Relaxed structures: Pd3In

In Pd3In, one Pd atom in 24 was replaced by Co or Cu. All runs used one cell of 32 atoms, in which the atoms and the lattice relaxed.

Pd3In (Pm-3m), relaxed in PBEsol:
{"group": "Pm-3m", "cell": {"a": 3.97}, "sites": [["In", "1a", 0, 0, 0], ["Pd", "3c", 0, 0.5, 0.5]]}

Co substituting for Pd in Pd3In (Pm-3m), 1 in 24, spin-polarized, relaxed in PBEsol:
{"group": "P4/mmm", "cell": {"a": 7.959, "c": 7.859}, "sites": [["Co", "1a", 0, 0, 0], ["In", "4j", 0.2529, 0.2529, 0], ["In", "4k", 0.2477, 0.2477, 0.5], ["Pd", "1b", 0, 0, 0.5], ["Pd", "1c", 0.5, 0.5, 0], ["Pd", "1d", 0.5, 0.5, 0.5], ["Pd", "2e", 0, 0.5, 0.5], ["Pd", "2f", 0, 0.5, 0], ["Pd", "8s", 0, 0.2458, 0.2421], ["Pd", "8t", 0.2489, 0.5, 0.2519]]}

Co substituting for Pd in Pd3In (Pm-3m), 1 in 24, spin-polarized, relaxed in r2SCAN:
{"group": "P4/mmm", "cell": {"a": 8.054, "c": 7.857}, "sites": [["Co", "1a", 0, 0, 0], ["In", "4j", 0.2553, 0.2553, 0], ["In", "4k", 0.2475, 0.2475, 0.5], ["Pd", "1b", 0, 0, 0.5], ["Pd", "1c", 0.5, 0.5, 0], ["Pd", "1d", 0.5, 0.5, 0.5], ["Pd", "2e", 0, 0.5, 0.5], ["Pd", "2f", 0, 0.5, 0], ["Pd", "8s", 0, 0.2452, 0.2404], ["Pd", "8t", 0.2487, 0.5, 0.2527]]}

Co substituting for Pd in Pd3In (Pm-3m), 1 in 24, spin-polarized, relaxed in HSE06:
{"group": "P4/mmm", "cell": {"a": 8.104, "c": 7.803}, "sites": [["Co", "1a", 0, 0, 0], ["In", "4j", 0.2583, 0.2583, 0], ["In", "4k", 0.2473, 0.2473, 0.5], ["Pd", "1b", 0, 0, 0.5], ["Pd", "1c", 0.5, 0.5, 0], ["Pd", "1d", 0.5, 0.5, 0.5], ["Pd", "2e", 0, 0.5, 0.5], ["Pd", "2f", 0, 0.5, 0], ["Pd", "8s", 0, 0.2452, 0.2392], ["Pd", "8t", 0.2487, 0.5, 0.2536]]}

Cu substituting for Pd in Pd3In (Pm-3m), 1 in 24, relaxed in PBEsol:
{"group": "P4/mmm", "cell": {"a": 7.964, "c": 7.852}, "sites": [["Cu", "1a", 0, 0, 0], ["In", "4j", 0.252, 0.252, 0], ["In", "4k", 0.248, 0.248, 0.5], ["Pd", "1b", 0, 0, 0.5], ["Pd", "1c", 0.5, 0.5, 0], ["Pd", "1d", 0.5, 0.5, 0.5], ["Pd", "2e", 0, 0.5, 0.5], ["Pd", "2f", 0, 0.5, 0], ["Pd", "8s", 0, 0.2463, 0.2436], ["Pd", "8t", 0.2491, 0.5, 0.2514]]}

Cu substituting for Pd in Pd3In (Pm-3m), 1 in 24, relaxed in r2SCAN:
{"group": "P4/mmm", "cell": {"a": 8.044, "c": 7.866}, "sites": [["Cu", "1a", 0, 0, 0], ["In", "4j", 0.2527, 0.2527, 0], ["In", "4k", 0.2478, 0.2478, 0.5], ["Pd", "1b", 0, 0, 0.5], ["Pd", "1c", 0.5, 0.5, 0], ["Pd", "1d", 0.5, 0.5, 0.5], ["Pd", "2e", 0, 0.5, 0.5], ["Pd", "2f", 0, 0.5, 0], ["Pd", "8s", 0, 0.2458, 0.2426], ["Pd", "8t", 0.2489, 0.5, 0.2518]]}

Cu substituting for Pd in Pd3In (Pm-3m), 1 in 24, relaxed in HSE06:
{"group": "P4/mmm", "cell": {"a": 8.092, "c": 7.806}, "sites": [["Cu", "1a", 0, 0, 0], ["In", "4j", 0.2541, 0.2541, 0], ["In", "4k", 0.2478, 0.2478, 0.5], ["Pd", "1b", 0, 0, 0.5], ["Pd", "1c", 0.5, 0.5, 0], ["Pd", "1d", 0.5, 0.5, 0.5], ["Pd", "2e", 0, 0.5, 0.5], ["Pd", "2f", 0, 0.5, 0], ["Pd", "8s", 0, 0.246, 0.2421], ["Pd", "8t", 0.2489, 0.5, 0.2521]]}
